Relaxed structures: Cd4Zn4Se7Te

The amount of Sb in Cd4Zn4Se7Te was varied, by putting it in place of one Se atom (site 7 of 7) in cells of 48 and 16 atoms. In each cell the atoms and the lattice relaxed.

Cd4Zn4Se7Te (P3m1), relaxed in optPBE-vdW (VASP):
{"group": "P3m1", "cell": {"a": 4.252, "c": 28.339}, "sites": [["Cd", "1a", 0, 0, 0.3674], ["Cd", "1c", "2/3", "1/3", 0.2364], ["Cd", "1c", "2/3", "1/3", 0.5153], ["Cd", "1c", "2/3", "1/3", 0.7605], ["Se", "1a", 0, 0, 0.2004], ["Se", "1a", 0, 0, 0.7239], ["Se", "1a", 0, 0, 0.9704], ["Se", "1c", "2/3", "1/3", 0.0857], ["Se", "1c", "2/3", "1/3", 0.3311], ["Se", "1c", "2/3", "1/3", 0.6094], ["Se", "1c", "2/3", "1/3", 0.8552], ["Te", "1a", 0, 0, 0.4682], ["Zn", "1a", 0, 0, 0.1122], ["Zn", "1a", 0, 0, 0.6361], ["Zn", "1a", 0, 0, 0.8821], ["Zn", "1c", "2/3", "1/3", 0.9973]]}

Sb substituting for Se (site 7 of 7) in Cd4Zn4Se7Te (P3m1), 4.76% Sb, spin-polarized, relaxed in r2SCAN (VASP):
{"group": "P31m", "cell": {"a": 7.252, "c": 28.065}, "sites": [["Cd", "1a", 0, 0, 0.2356], ["Cd", "1a", 0, 0, 0.5172], ["Cd", "1a", 0, 0, 0.7583], ["Cd", "2b", "1/3", "2/3", 0.2353], ["Cd", "2b", "1/3", "2/3", 0.5151], ["Cd", "2b", "1/3", "2/3", 0.7614], ["Cd", "3c", 0, 0.3334, 0.3661], ["Sb", "1a", 0, 0, 0.8547], ["Se", "1a", 0, 0, 0.086], ["Se", "1a", 0, 0, 0.3305], ["Se", "1a", 0, 0, 0.6096], ["Se", "2b", "1/3", "2/3", 0.0875], ["Se", "2b", "1/3", "2/3", 0.3304], ["Se", "2b", "1/3", "2/3", 0.6078], ["Se", "2b", "1/3", "2/3", 0.8562], ["Se", "3c", 0, 0.3329, 0.2003], ["Se", "3c", 0, 0.3373, 0.9728], ["Se", "3c", 0, 0.3378, 0.7219], ["Te", "3c", 0, 0.3312, 0.467], ["Zn", "1a", 0, 0, 0.997], ["Zn", "2b", "1/3", "2/3", 0.9992], ["Zn", "3c", 0, 0.3323, 0.1121], ["Zn", "3c", 0, 0.3367, 0.636], ["Zn", "3c", 0, 0.3409, 0.884]]}

Sb substituting for Se (site 7 of 7) in Cd4Zn4Se7Te (P3m1), 4.76% Sb, spin-polarized, relaxed in PBEsol (VASP):
{"group": "P31m", "cell": {"a": 7.203, "c": 27.857}, "sites": [["Cd", "1a", 0, 0, 0.2359], ["Cd", "1a", 0, 0, 0.5173], ["Cd", "1a", 0, 0, 0.7582], ["Cd", "2b", "1/3", "2/3", 0.2356], ["Cd", "2b", "1/3", "2/3", 0.5149], ["Cd", "2b", "1/3", "2/3", 0.7613], ["Cd", "3c", 0, 0.3333, 0.3663], ["Sb", "1a", 0, 0, 0.8549], ["Se", "1a", 0, 0, 0.0858], ["Se", "1a", 0, 0, 0.3307], ["Se", "1a", 0, 0, 0.6098], ["Se", "2b", "1/3", "2/3", 0.0876], ["Se", "2b", "1/3", "2/3", 0.3306], ["Se", "2b", "1/3", "2/3", 0.6076], ["Se", "2b", "1/3", "2/3", 0.8559], ["Se", "3c", 0, 0.3328, 0.2006], ["Se", "3c", 0, 0.3374, 0.9727], ["Se", "3c", 0, 0.3375, 0.7221], ["Te", "3c", 0, 0.3307, 0.467], ["Zn", "1a", 0, 0, 0.9965], ["Zn", "2b", "1/3", "2/3", 0.9992], ["Zn", "3c", 0, 0.332, 0.1121], ["Zn", "3c", 0, 0.337, 0.6357], ["Zn", "3c", 0, 0.3418, 0.8837]]}

Sb substituting for Se (site 7 of 7) in Cd4Zn4Se7Te (P3m1), 4.76% Sb, spin-polarized, relaxed in optPBE-vdW (VASP):
{"group": "P31m", "cell": {"a": 7.366, "c": 28.514}, "sites": [["Cd", "1a", 0, 0, 0.2362], ["Cd", "1a", 0, 0, 0.5171], ["Cd", "1a", 0, 0, 0.7583], ["Cd", "2b", "1/3", "2/3", 0.2359], ["Cd", "2b", "1/3", "2/3", 0.5147], ["Cd", "2b", "1/3", "2/3", 0.7608], ["Cd", "3c", 0, 0.3333, 0.3663], ["Sb", "1a", 0, 0, 0.8544], ["Se", "1a", 0, 0, 0.0863], ["Se", "1a", 0, 0, 0.3309], ["Se", "1a", 0, 0, 0.6093], ["Se", "2b", "1/3", "2/3", 0.0877], ["Se", "2b", "1/3", "2/3", 0.3309], ["Se", "2b", "1/3", "2/3", 0.6072], ["Se", "2b", "1/3", "2/3", 0.8554], ["Se", "3c", 0, 0.3329, 0.2011], ["Se", "3c", 0, 0.3372, 0.7217], ["Se", "3c", 0, 0.3373, 0.9726], ["Te", "3c", 0, 0.3308, 0.4671], ["Zn", "1a", 0, 0, 0.9971], ["Zn", "2b", "1/3", "2/3", 0.9993], ["Zn", "3c", 0, 0.3324, 0.1126], ["Zn", "3c", 0, 0.3371, 0.6357], ["Zn", "3c", 0, 0.3403, 0.8835]]}

Sb substituting for Se (site 7 of 7) in Cd4Zn4Se7Te (P3m1), 14.3% Sb, spin-polarized, relaxed in r2SCAN (VASP):
16
Lattice="4.1875 0 0 -2.0938 3.6265 0 0 0 28.4805" pbc="T T T"
Zn 2.094 1.209 0.116
Se 2.094 1.209 2.58
Zn 0 0 3.308
Se 0 0 5.762
Cd 2.094 1.209 6.768
Se 2.094 1.209 9.413
Cd 0 0 10.433
Te 0 0 13.245
Cd 2.094 1.209 14.597
Se 2.094 1.209 17.203
Zn 0 0 17.97
Se 0 0 20.388
Cd 2.094 1.209 21.474
Sb 2.094 1.209 24.264
Zn 0 0 25.401
Se 0 0 27.852

Sb substituting for Se (site 7 of 7) in Cd4Zn4Se7Te (P3m1), 14.3% Sb, spin-polarized, relaxed in PBEsol (VASP):
16
Lattice="4.1573 0 0 -2.0786 3.6003 0 0 0 28.2872" pbc="T T T"
Zn 2.079 1.2 0.108
Se 2.079 1.2 2.564
Zn 0 0 3.286
Se 0 0 5.732
Cd 2.079 1.2 6.732
Se 2.079 1.2 9.358
Cd 0 0 10.37
Te 0 0 13.157
Cd 2.079 1.2 14.498
Se 2.079 1.2 17.084
Zn 0 0 17.837
Se 0 0 20.251
Cd 2.079 1.2 21.325
Sb 2.079 1.2 24.088
Zn 0 0 25.224
Se 0 0 27.66

Sb substituting for Se (site 7 of 7) in Cd4Zn4Se7Te (P3m1), 14.3% Sb, spin-polarized, relaxed in optPBE-vdW (VASP):
16
Lattice="4.254 0 0 -2.127 3.6841 0 0 0 28.9384" pbc="T T T"
Zn 2.127 1.228 0.123
Se 2.127 1.228 2.628
Zn 0 0 3.375
Se 0 0 5.873
Cd 2.127 1.228 6.891
Se 2.127 1.228 9.575
Cd 0 0 10.605
Te 0 0 13.458
Cd 2.127 1.228 14.82
Se 2.127 1.228 17.466
Zn 0 0 18.251
Se 0 0 20.714
Cd 2.127 1.228 21.81
Sb 2.127 1.228 24.639
Zn 0 0 25.799
Se 0 0 28.295
